Relaxed structures: GeSn2Zn3O6

Hydrostatic pressure was applied to GeSn2Zn3O6. The atoms and the lattice relaxed at each pressure.

GeSn2Zn3O6 (P4mm), at 1 GPa, relaxed in r2SCAN+rVV10 (VASP):
{"group": "P4mm", "cell": {"a": 3.8, "c": 11.796}, "sites": [["Ge", "1b", 0.5, 0.5, 0.9254], ["O", "2c", 0, 0.5, 0.0022], ["O", "2c", 0, 0.5, 0.3746], ["O", "2c", 0, 0.5, 0.6284], ["Sn", "1a", 0, 0, 0.7285], ["Sn", "1b", 0.5, 0.5, 0.2783], ["Zn", "1a", 0, 0, 0.0462], ["Zn", "1a", 0, 0, 0.4297], ["Zn", "1b", 0.5, 0.5, 0.5814]]}

GeSn2Zn3O6 (P4mm), at 1 GPa, relaxed in rev-vdW-DF2 (VASP):
{"group": "P4mm", "cell": {"a": 3.845, "c": 11.921}, "sites": [["Ge", "1b", 0.5, 0.5, 0.927], ["O", "2c", 0, 0.5, 0.0047], ["O", "2c", 0, 0.5, 0.3716], ["O", "2c", 0, 0.5, 0.6305], ["Sn", "1a", 0, 0, 0.7292], ["Sn", "1b", 0.5, 0.5, 0.2751], ["Zn", "1a", 0, 0, 0.0478], ["Zn", "1a", 0, 0, 0.4238], ["Zn", "1b", 0.5, 0.5, 0.5835]]}

GeSn2Zn3O6 (P4mm), at 2 GPa, relaxed in r2SCAN+rVV10 (VASP):
{"group": "P4mm", "cell": {"a": 3.792, "c": 11.581}, "sites": [["Ge", "1b", 0.5, 0.5, 0.9261], ["O", "2c", 0, 0.5, 0.0043], ["O", "2c", 0, 0.5, 0.3722], ["O", "2c", 0, 0.5, 0.6285], ["Sn", "1a", 0, 0, 0.7306], ["Sn", "1b", 0.5, 0.5, 0.2742], ["Zn", "1a", 0, 0, 0.05], ["Zn", "1a", 0, 0, 0.4288], ["Zn", "1b", 0.5, 0.5, 0.5803]]}

GeSn2Zn3O6 (P4mm), at 2 GPa, relaxed in rev-vdW-DF2 (VASP):
{"group": "P4mm", "cell": {"a": 3.834, "c": 11.655}, "sites": [["Ge", "1b", 0.5, 0.5, 0.927], ["O", "2c", 0, 0.5, 0.0065], ["O", "2c", 0, 0.5, 0.3698], ["O", "2c", 0, 0.5, 0.6303], ["Sn", "1a", 0, 0, 0.7314], ["Sn", "1b", 0.5, 0.5, 0.2711], ["Zn", "1a", 0, 0, 0.0518], ["Zn", "1a", 0, 0, 0.4244], ["Zn", "1b", 0.5, 0.5, 0.5811]]}

GeSn2Zn3O6 (P4mm), at 3 GPa, relaxed in r2SCAN+rVV10 (VASP):
{"group": "P4mm", "cell": {"a": 3.781, "c": 11.415}, "sites": [["Ge", "1b", 0.5, 0.5, 0.9255], ["O", "2c", 0, 0.5, 0.0049], ["O", "2c", 0, 0.5, 0.3716], ["O", "2c", 0, 0.5, 0.6282], ["Sn", "1a", 0, 0, 0.732], ["Sn", "1b", 0.5, 0.5, 0.2721], ["Zn", "1a", 0, 0, 0.0523], ["Zn", "1a", 0, 0, 0.4305], ["Zn", "1b", 0.5, 0.5, 0.5783]]}

GeSn2Zn3O6 (P4mm), at 3 GPa, relaxed in rev-vdW-DF2 (VASP):
{"group": "P4mm", "cell": {"a": 3.824, "c": 11.464}, "sites": [["Ge", "1b", 0.5, 0.5, 0.9262], ["O", "2c", 0, 0.5, 0.007], ["O", "2c", 0, 0.5, 0.3692], ["O", "2c", 0, 0.5, 0.6302], ["Sn", "1a", 0, 0, 0.7331], ["Sn", "1b", 0.5, 0.5, 0.2687], ["Zn", "1a", 0, 0, 0.0537], ["Zn", "1a", 0, 0, 0.4258], ["Zn", "1b", 0.5, 0.5, 0.5795]]}
